Relaxed structures: SrMgGe

In SrMgGe, one Ge atom in 8 was replaced by P, Sb or Bi. All runs used one cell of 24 atoms, in which the atoms and the lattice relaxed.

P substituting for Ge in SrMgGe (Pnma), 1 in 8, spin-polarized, relaxed in r2SCAN:
24
Lattice="-7.7441 4.545 -0.0435 7.7441 4.545 0.0435 -0.0483 -4.545 -8.7779" pbc="T T T"
Mg -2.912 1.136 -8.458
Mg 4.883 1.136 -8.254
Ge -5.638 1.136 -7.836
Ge 2.097 1.136 -7.786
Sr -0.197 -1.097 -7.161
Sr -0.197 3.37 -7.161
Sr -4.007 3.365 -6.033
Sr 3.738 3.452 -5.989
Ge 5.997 1.136 -5.324
P -1.657 1.136 -5.158
Mg 1.074 1.136 -4.881
Mg 1.039 5.681 -4.918
Mg -1.078 -1.134 -3.813
Mg -1.078 3.407 -3.813
Ge -6.042 3.402 -3.491
Ge 1.702 3.416 -3.448
Sr -3.76 1.136 -2.827
Sr 3.958 1.136 -2.836
Sr 0.133 1.136 -1.568
Sr 0.125 5.681 -1.572
Ge -2.163 3.396 -1.004
Ge 5.582 3.421 -0.961
Mg -4.961 3.411 -0.544
Mg 2.783 3.407 -0.501

P substituting for Ge in SrMgGe (Pnma), 1 in 8, spin-polarized, relaxed in PBEsol:
24
Lattice="-7.6709 4.5359 -0.0116 7.6709 4.5359 0.0116 -0.0126 -4.5359 -8.622" pbc="T T T"
Mg -2.793 1.134 -8.175
Mg 4.901 1.134 -8.082
Ge -5.55 1.134 -7.659
Ge 2.089 1.134 -7.651
Sr -0.149 -1.115 -7.031
Sr -0.149 3.383 -7.031
Sr -3.963 3.381 -5.906
Sr 3.708 3.422 -5.894
Ge 5.949 1.134 -5.264
P -1.676 1.134 -5.195
Mg 1.078 5.67 -4.855
Mg 1.103 1.134 -4.835
Mg -1.084 -1.126 -3.752
Mg -1.084 3.394 -3.752
Ge -5.964 3.403 -3.388
Ge 1.706 3.4 -3.377
Sr -3.706 1.134 -2.757
Sr 3.951 1.134 -2.759
Sr 0.123 5.67 -1.576
Sr 0.142 1.134 -1.54
Ge -2.125 3.392 -0.964
Ge 5.546 3.412 -0.952
Mg -4.938 3.397 -0.54
Mg 2.733 3.407 -0.528

Sb substituting for Ge in SrMgGe (Pnma), 1 in 8, relaxed in r2SCAN:
24
Lattice="-7.8187 4.6086 -0.0249 7.8187 4.6086 0.0249 -0.0269 -4.6086 -8.7837" pbc="T T T"
Mg -2.898 1.152 -8.367
Mg 4.976 1.152 -8.262
Ge -5.663 1.152 -7.865
Ge 2.145 1.152 -7.827
Sr -0.129 -1.212 -7.196
Sr -0.129 3.517 -7.196
Sr 3.728 3.418 -6.013
Sr -4.091 3.495 -6.038
Sb -1.758 1.152 -5.336
Ge 6.059 1.152 -5.331
Mg 1.192 1.152 -4.924
Mg 1.084 5.761 -4.9
Mg -1.08 -1.278 -3.777
Mg -1.08 3.583 -3.777
Ge -6.101 3.453 -3.471
Ge 1.718 3.46 -3.446
Sr 4.011 1.152 -2.791
Sr -3.855 1.152 -2.746
Sr 0.12 1.152 -1.625
Sr 0.143 5.761 -1.535
Ge -2.175 3.456 -0.968
Ge 5.644 3.456 -0.943
Mg 2.817 3.441 -0.521
Mg -5.001 3.472 -0.546

Sb substituting for Ge in SrMgGe (Pnma), 1 in 8, relaxed in PBEsol:
24
Lattice="-7.7426 4.5971 -0.0188 7.7426 4.5971 0.0188 -0.0203 -4.5971 -8.6485" pbc="T T T"
Mg -2.839 1.149 -8.207
Mg 4.962 1.149 -8.106
Ge -5.617 1.149 -7.721
Ge 2.121 1.149 -7.698
Sr -0.122 -1.203 -7.079
Sr -0.122 3.501 -7.079
Sr 3.697 3.413 -5.93
Sr -4.046 3.483 -5.949
Sb -1.744 1.149 -5.264
Ge 5.992 1.149 -5.276
Mg 1.212 1.149 -4.872
Mg 1.106 5.746 -4.851
Mg -1.091 -1.273 -3.709
Mg -1.091 3.571 -3.709
Ge -6.027 3.443 -3.398
Ge 1.716 3.452 -3.379
Sr -3.809 1.149 -2.686
Sr 3.979 1.149 -2.742
Sr 0.116 1.149 -1.613
Sr 0.142 5.746 -1.524
Ge -2.147 3.447 -0.956
Ge 5.596 3.448 -0.937
Mg -4.984 3.466 -0.557
Mg 2.758 3.43 -0.538

Bi substituting for Ge in SrMgGe (Pnma), 1 in 8, relaxed in r2SCAN:
24
Lattice="-7.8374 4.619 -0.0324 7.8374 4.619 0.0324 -0.0351 -4.619 -8.8095" pbc="T T T"
Mg -2.926 1.155 -8.416
Mg 4.982 1.155 -8.292
Ge -5.686 1.155 -7.903
Ge 2.15 1.155 -7.852
Sr -0.133 -1.233 -7.223
Sr -0.133 3.543 -7.223
Sr -4.116 3.518 -6.065
Sr 3.722 3.41 -6.033
Bi -1.779 1.155 -5.362
Ge 6.071 1.155 -5.338
Mg 1.208 1.155 -4.933
Mg 1.083 5.774 -4.901
Mg -1.08 -1.31 -3.772
Mg -1.08 3.619 -3.772
Ge -6.117 3.459 -3.484
Ge 1.72 3.469 -3.451
Sr 4.018 1.155 -2.799
Sr -3.88 1.155 -2.744
Sr 0.116 1.155 -1.639
Sr 0.146 5.774 -1.519
Ge -2.181 3.466 -0.975
Ge 5.657 3.463 -0.943
Mg -5.011 3.485 -0.554
Mg 2.826 3.443 -0.521

Bi substituting for Ge in SrMgGe (Pnma), 1 in 8, relaxed in PBEsol:
24
Lattice="-7.7613 4.6039 -0.0258 7.7613 4.6039 0.0258 -0.0278 -4.6039 -8.686" pbc="T T T"
Mg -2.869 1.151 -8.27
Mg 4.969 1.151 -8.143
Ge -5.641 1.151 -7.762
Ge 2.123 1.151 -7.73
Sr -0.127 -1.222 -7.119
Sr -0.127 3.524 -7.119
Sr 3.688 3.403 -5.957
Sr -4.074 3.503 -5.983
Bi -1.766 1.151 -5.294
Ge 6.001 1.151 -5.296
Mg 1.227 1.151 -4.888
Mg 1.107 5.755 -4.862
Mg -1.088 -1.304 -3.711
Mg -1.088 3.606 -3.711
Ge -6.042 3.447 -3.413
Ge 1.72 3.459 -3.387
Sr 3.988 1.151 -2.757
Sr -3.831 1.151 -2.684
Sr 0.114 1.151 -1.628
Sr 0.148 5.755 -1.509
Ge -2.151 3.454 -0.966
Ge 5.611 3.452 -0.94
Mg -4.993 3.477 -0.564
Mg 2.768 3.429 -0.538
